Relaxed structures: Hf2ZrSe5Te

Biaxial strain was applied to Hf2ZrSe5Te in the (100) plane. Positive strain is tensile. Indices refer to the conventional cell of the ordered crystal (Cm). The atoms and the rest of the lattice relaxed, so that the only stress is the imposed one.

Hf2ZrSe5Te (Cm), -3% biaxial strain in the (100) plane, relaxed in PBE+D3(BJ) (VASP):
{"group": "Cm", "cell": {"a": 14.274, "b": 3.632, "c": 8.716, "beta": 104.82}, "sites": [["Hf", "2a", 0.3278, 0, 0.6664], ["Hf", "2a", 0.4987, 0.5, 0.0088], ["Se", "2a", 0.0263, 0, 0.3173], ["Se", "2a", 0.1368, 0.5, 0.0172], ["Se", "2a", 0.1932, 0.5, 0.6508], ["Se", "2a", 0.3063, 0, 0.3523], ["Se", "2a", 0.3596, 0, 0.9816], ["Te", "2a", 0.4845, 0.5, 0.6743], ["Zr", "2a", 0.1668, 0.5, 0.3313]]}

Hf2ZrSe5Te (Cm), -1.5% biaxial strain in the (100) plane, relaxed in PBE+D3(BJ) (VASP):
{"group": "Cm", "cell": {"a": 14.126, "b": 3.688, "c": 8.851, "beta": 105.39}, "sites": [["Hf", "2a", 0.3285, 0, 0.6664], ["Hf", "2a", 0.4987, 0.5, 0.008], ["Se", "2a", 0.0247, 0, 0.3132], ["Se", "2a", 0.1379, 0.5, 0.0219], ["Se", "2a", 0.1929, 0.5, 0.6468], ["Se", "2a", 0.3064, 0, 0.3561], ["Se", "2a", 0.3588, 0, 0.9774], ["Te", "2a", 0.4859, 0.5, 0.6783], ["Zr", "2a", 0.1663, 0.5, 0.3319]]}

Hf2ZrSe5Te (Cm), +1.5% biaxial strain in the (100) plane, relaxed in PBE+D3(BJ) (VASP):
{"group": "Cm", "cell": {"a": 13.887, "b": 3.8, "c": 9.121, "beta": 106.86}, "sites": [["Hf", "2a", 0.3294, 0, 0.6659], ["Hf", "2a", 0.4986, 0.5, 0.007], ["Se", "2a", 0.0219, 0, 0.3049], ["Se", "2a", 0.1395, 0.5, 0.0313], ["Se", "2a", 0.1927, 0.5, 0.6389], ["Se", "2a", 0.3066, 0, 0.3636], ["Se", "2a", 0.3573, 0, 0.9685], ["Te", "2a", 0.4886, 0.5, 0.687], ["Zr", "2a", 0.1654, 0.5, 0.3329]]}

Hf2ZrSe5Te (Cm), +3% biaxial strain in the (100) plane, relaxed in PBE+D3(BJ) (VASP):
{"group": "Cm", "cell": {"a": 13.773, "b": 3.856, "c": 9.256, "beta": 107.73}, "sites": [["Hf", "2a", 0.3297, 0, 0.6654], ["Hf", "2a", 0.4985, 0.5, 0.0069], ["Se", "2a", 0.0206, 0, 0.3007], ["Se", "2a", 0.1403, 0.5, 0.036], ["Se", "2a", 0.1925, 0.5, 0.6347], ["Se", "2a", 0.307, 0, 0.3675], ["Se", "2a", 0.3564, 0, 0.9637], ["Te", "2a", 0.4901, 0.5, 0.6918], ["Zr", "2a", 0.165, 0.5, 0.3333]]}

Hf2ZrSe5Te (Cm), +3% biaxial strain in the (100) plane, other dimensions held, relaxed in PBE+D3(BJ) (VASP):
{"group": "Cm", "cell": {"a": 14.032, "b": 3.856, "c": 9.256, "beta": 106.53}, "sites": [["Hf", "2a", 0.3294, 0, 0.6657], ["Hf", "2a", 0.4987, 0.5, 0.0072], ["Se", "2a", 0.0237, 0, 0.3025], ["Se", "2a", 0.1376, 0.5, 0.0341], ["Se", "2a", 0.1946, 0.5, 0.6364], ["Se", "2a", 0.3045, 0, 0.3661], ["Se", "2a", 0.3595, 0, 0.9657], ["Te", "2a", 0.4869, 0.5, 0.6893], ["Zr", "2a", 0.1652, 0.5, 0.333]]}
